Computed properties of Sr3Hf2SnO9 (P-3m1)

Sr3Hf2SnO9 was built from Pb3Hf2SnO9 (P3m1; itself made from Pb3Zr2TiO9 by substitution) by replacing Pb by Sr.

How was it computed?
VASP relaxed the cell in PBEsol, with PBE PAW potentials (O, Sr_sv, Sn_d, Hf_pv), a 520 eV cutoff, Gaussian smearing of 0.02 eV. That geometry also served for the hybrid HSE06@PBE (GPAW). A copy was also relaxed with the machine-learned potential MACE-MPA-0.

Computing times, on virtual CPUs of a shared server
Method | k-points | One run
PBEsol (VASP) | 5×5×4 | not given
r2SCAN (VASP) | 5×5×4 | not given
HSE06@PBE (GPAW) | 3×3×2 | 5.4 min on 4 CPUs
MACE-MPA-0 | n/a | under 1 s on 1 CPU
One run is the wall time to compute the 15-atom cell from scratch, at fixed geometry with those k-points, plus any analysis of its bands, orbitals and charges, which differs between methods.

A machine-learned potential finds that this structure, once disturbed, distorts and gains at least 19 meV per atom.

What does the calculation predict?
Property | PBEsol | HSE06@PBE | MACE-MPA-0
Band gap (eV) | 4.24 | 6.07 | n/a
Formation energy (eV/atom) | −3.101 | n/a | −3.141
Volume per atom (Å³) | 13.62 | n/a | 14.03
Harmonic-mean electron mass (m_e) | 0.377 | n/a | n/a

In PBEsol the gap is indirect; the valence edge is mainly O p.

What is known of its stability?
At 0 K, MACE-MPA-0 finds it unstable, with imaginary vibration at the zone centre (down to 107i cm⁻¹).

Where are the atoms?
The crystal is trigonal (P-3m1). Its primitive cell in extended XYZ format, in Å:
15
Lattice="5.7754 0 0 -2.8877 5.0016 0 0 0 7.0728" pbc="T T T"
O 0 4.998 3.59
O 2.888 3.334 5.948
O 0 1.67 1.234
O 1.441 2.502 3.59
O 4.332 0.834 5.948
O -1.441 4.166 1.234
O -1.441 2.502 3.59
O 1.444 0.834 5.948
O 1.441 4.166 1.234
Sn 0 3.334 2.412
Hf 2.888 1.667 4.764
Hf 0 0 0.061
Sr 0 3.334 5.948
Sr 2.888 1.667 1.238
Sr 0 0 3.586